Crystal record: Y3Ge7 (Cmmm)

The starting structure is a calculated one from the Open Quantum Materials Database.

Method
The geometry is from r2SCAN (VASP, 500 eV cutoff) under symmetry constraints. Values from PBEsol (GPAW) and the machine-learned potential PET-OMat-S follow a separate relaxation.

Computing times, on virtual CPUs of a shared Intel Xeon server
Method | k-points | One run
r2SCAN (VASP) | 8×8×8 | not given
r2SCAN (GPAW) | 8×8×8 | 13 min on 8 CPUs
PBEsol (GPAW) | 8×8×8 | 3.3 min on 8 CPUs
TM (VASP) | 8×8×8 | not given
PET-OMat-S | n/a | under 1 s on 1 CPU
One run is the wall time to compute the 10-atom cell from scratch, at fixed geometry with those k-points, plus any analysis of its bands, orbitals and charges, which differs between methods.

A machine-learned potential finds that this structure, once disturbed, distorts and gains at least 8 meV per atom. The density of states is a broadened average over interpolated bands, and can be 20% or more from the value at the Fermi level itself.

Structure
{"space_group": "Cmmm (No. 65)", "abc_angstrom": [4.005, 25.007, 4.123], "angles": [90, 90, 90], "sites": [["Ge", "2c", 0, 0.5, 0.5], ["Ge", "4i", 0, 0.4081, 0], ["Ge", "4j", 0, 0.0929, 0.5], ["Ge", "4j", 0, 0.282, 0.5], ["Y", "2a", 0, 0, 0], ["Y", "4i", 0, 0.182, 0]]}

Stability
At 0 K, PET-OMat-S finds it unstable, with imaginary vibration at the zone centre (down to 27i cm⁻¹).

Properties
Formation energy (eV/atom): r2SCAN gives −0.542, PBEsol gives −0.623, PET-OMat-S gives −0.548
Volume per atom (Å³): r2SCAN gives 20.65, PBEsol gives 19.89, PET-OMat-S gives 20.88
Bulk modulus (GPa): PET-OMat-S gives 71
Density of states at E_F (states/eV per atom): r2SCAN gives 0.36, PBEsol gives 0.37

It has no band gap in r2SCAN, and the states at the Fermi level are mainly Ge p and Y d.